Relaxed structures: PtPdZn2

Films of PtPdZn2 with (001) faces were cut to different thicknesses. Each has the bulk's composition, and bare surfaces. Indices refer to the conventional cell of the ordered crystal (Cmcm). On the tetragonal axes of the simpler crystal in which Pd and Pt aren't told apart, (001) is of the type {110}. The in-plane lattice was held at the bulk's, and all atoms relaxed.

The (001) surface of PtPdZn2 (Cmcm), 4.0 Å film, relaxed in PBEsol (GPAW):
8
Lattice="5.2754 -0.006 0 -0.9319 5.1924 0 0 0 15.0192" pbc="T T F"
Zn 0.319 1.965 6.417
Zn 2.465 4.527 6.417
Pd 2.933 1.956 6.547
Pt -0.145 4.533 6.626
Pt 4.488 0.653 8.393
Pd 1.411 3.23 8.472
Zn 1.878 0.659 8.603
Zn 4.024 3.222 8.603

The (001) surface of PtPdZn2 (Cmcm), 6.1 Å film, relaxed in PBEsol (GPAW):
12
Lattice="5.2754 -0.006 0 -0.9319 5.1924 0 0 0 17.0384" pbc="T T F"
Zn 0.313 1.955 6.441
Zn 2.473 4.535 6.441
Pd 2.947 1.944 6.565
Pt -0.156 4.543 6.592
Zn 1.872 0.654 8.519
Pt 4.488 0.653 8.519
Pd 1.409 3.232 8.519
Zn 4.028 3.229 8.519
Pt -0.156 4.543 10.447
Pd 2.947 1.944 10.473
Zn 0.313 1.955 10.597
Zn 2.473 4.535 10.597

The (001) surface of PtPdZn2 (Cmcm), 8.1 Å film, relaxed in PBEsol (GPAW):
16
Lattice="5.2754 -0.006 0 -0.9319 5.1924 0 0 0 19.0575" pbc="T T F"
Zn 0.312 1.96 6.43
Zn 2.468 4.535 6.43
Pd 2.939 1.951 6.577
Pt -0.154 4.541 6.576
Zn 1.862 0.644 8.529
Pt 4.491 0.651 8.505
Pd 1.404 3.237 8.532
Zn 4.036 3.24 8.529
Zn 0.307 1.946 10.528
Pd 2.94 1.95 10.526
Zn 2.481 4.542 10.528
Pt -0.148 4.536 10.553
Pt 4.497 0.646 12.481
Pd 1.405 3.235 12.481
Zn 1.875 0.651 12.628
Zn 4.032 3.226 12.628
